Computed properties of Li2MgZnSb2 (P-4m2)

The starting structure is a calculated one, made by putting other elements into a structure from the Materials Project or the Crystallography Open Database and relaxing it with the learned potential PET-OMat.

The geometry is from r2SCAN (VASP, 520 eV cutoff) under symmetry constraints. Single-point runs followed with the hybrid HSE06 (VASP).

Computing times, on virtual CPUs of a shared Intel Xeon server
Method | k-points | One run
r2SCAN (VASP) | 6×6×4 | not given
r2SCAN+D3(BJ) (GPAW) | 6×6×4 | 12 min on 4 CPUs
DSH (VASP) | 4×4×3 | not given
HSE06 (VASP) | 4×4×3 | not given
One run is the wall time to compute the 6-atom cell from scratch, at fixed geometry with those k-points, plus any analysis of its bands, orbitals and charges, which differs between methods. One run of DSH (VASP) leaves out the run for its permittivity.

Spin-orbit coupling is left out of the properties listed below, though the crystal holds Sb. For the thermal conductivity, force constants were fitted to randomly displaced supercells, with k-meshes of their own, for the phonons' Boltzmann equation with three-phonon, four-phonon and isotope scattering. The crystal is perfect, ordered and at its 0 K volume, and conduction and scattering by electrons are left out. With r2SCAN or PBEsol, half of about 90 measured crystals came within a fifth and nine in ten within a factor of 2, not counting the softest and most anharmonic, for which no value is given. Where no program gave Born charges under r2SCAN, PBEsol's were used, which in eleven tests changed a value by up to 4%. A random alloy can conduct several times less than an ordered one, and tens of times less if its masses differ widely. A learned potential lacks long-range dipole forces, and is typically 10 to 25% from DFT. A review of the runs doubts the band gap from LDA (GPAW) and LDA (Quantum ESPRESSO), as the result may owe much to the strain of another method's geometry.

The crystal is tetragonal, P-4m2 (No. 115), with a = 4.590 Å, c = 6.497 Å. Its sites are Li 1a (0, 0, 0), 1c (1/2, 1/2, 1/2); Mg 1b (1/2, 1/2, 0); Zn 1d (0, 0, 1/2); Sb 2g (0, 1/2, 0.260).

Property | Method and value
Band gap (eV) | r2SCAN gives 1.27, HSE06 gives 1.52
Formation energy (eV/atom) | r2SCAN gives −0.564
Volume per atom (Å³) | r2SCAN gives 22.81
Mean lattice thermal conductivity at 300 K (W/(m K)) | r2SCAN gives 4.63

In r2SCAN the valence edge is mainly Sb p; the conduction edge is mainly Zn s and Sb s. LDA in the program Quantum ESPRESSO disagrees on the band gap, giving 0.71 eV. Local-orbital LDA in the program GPAW disagrees on the band gap, giving 0.73 eV.

At 0 K, PBEsol in the program VASP finds no imaginary vibration at the zone centre.